Relaxed structures: Li5Tl2

One point defect at a time was put into Li5Tl2: Li vacancy (site 1 of 3); Li vacancy (site 2 of 3). The perfect cell has 28 atoms. Its lattice was held, and the atoms relaxed.

A neutral Li vacancy (site 1 of 3) in Li5Tl2 (R-3m), 28-atom cell, relaxed in r2SCAN (VASP):
{"group": "R-3m", "cell": {"a": 9.331, "c": 20.358}, "sites": [["Li", "6c", 0, 0, 0.2111], ["Li", "6c", 0, 0, 0.3597], ["Li", "9d", 0, 0.5, 0.5], ["Li", "18h", 0.004, 0.502, 0.6479], ["Li", "18h", 0.0176, 0.5088, 0.2102], ["Tl", "6c", 0, 0, 0.0745], ["Tl", "18h", 0.0145, 0.5072, 0.927]]}

A neutral Li vacancy (site 1 of 3) in Li5Tl2 (R-3m), 28-atom cell, relaxed in PBEsol (GPAW):
{"group": "R-3m", "cell": {"a": 9.321, "c": 20.271}, "sites": [["Li", "6c", 0, 0, 0.2108], ["Li", "6c", 0, 0, 0.3584], ["Li", "9d", 0, 0.5, 0.5], ["Li", "18h", 0.003, 0.5015, 0.6475], ["Li", "18h", 0.0199, 0.5099, 0.2108], ["Tl", "6c", 0, 0, 0.0742], ["Tl", "18h", 0.0146, 0.5073, 0.9272]]}

A neutral Li vacancy (site 2 of 3) in Li5Tl2 (R-3m), 28-atom cell, relaxed in r2SCAN (VASP):
{"group": "R3m", "cell": {"a": 9.331, "c": 20.358}, "sites": [["Li", "3a", 0, 0, 0.219], ["Li", "3a", 0, 0, 0.4923], ["Li", "3a", 0, 0, 0.6455], ["Li", "3a", 0, 0, 0.7891], ["Li", "9b", 0.0003, 0.5002, 0.2111], ["Li", "9b", 0.006, 0.503, 0.7881], ["Li", "9b", 0.1685, 0.3369, 0.8342], ["Li", "9b", 0.169, 0.338, 0.6854], ["Li", "9b", 0.1809, 0.3618, 0.9832], ["Tl", "3a", 0, 0, 0.077], ["Tl", "3a", 0, 0, 0.9277], ["Tl", "9b", 0.0035, 0.5017, 0.0731], ["Tl", "9b", 0.1724, 0.3448, 0.2568]]}

A neutral Li vacancy (site 2 of 3) in Li5Tl2 (R-3m), 28-atom cell, relaxed in PBEsol (GPAW):
{"group": "R3m", "cell": {"a": 9.321, "c": 20.271}, "sites": [["Li", "3a", 0, 0, 0.2219], ["Li", "3a", 0, 0, 0.492], ["Li", "3a", 0, 0, 0.646], ["Li", "3a", 0, 0, 0.7885], ["Li", "9b", 0.0053, 0.5026, 0.788], ["Li", "9b", 0.1672, 0.3343, 0.5439], ["Li", "9b", 0.1682, 0.3365, 0.8343], ["Li", "9b", 0.1691, 0.3382, 0.6856], ["Li", "9b", 0.18, 0.36, 0.9829], ["Tl", "3a", 0, 0, 0.0775], ["Tl", "3a", 0, 0, 0.9284], ["Tl", "9b", 0.0055, 0.5028, 0.0723], ["Tl", "9b", 0.173, 0.3459, 0.257]]}
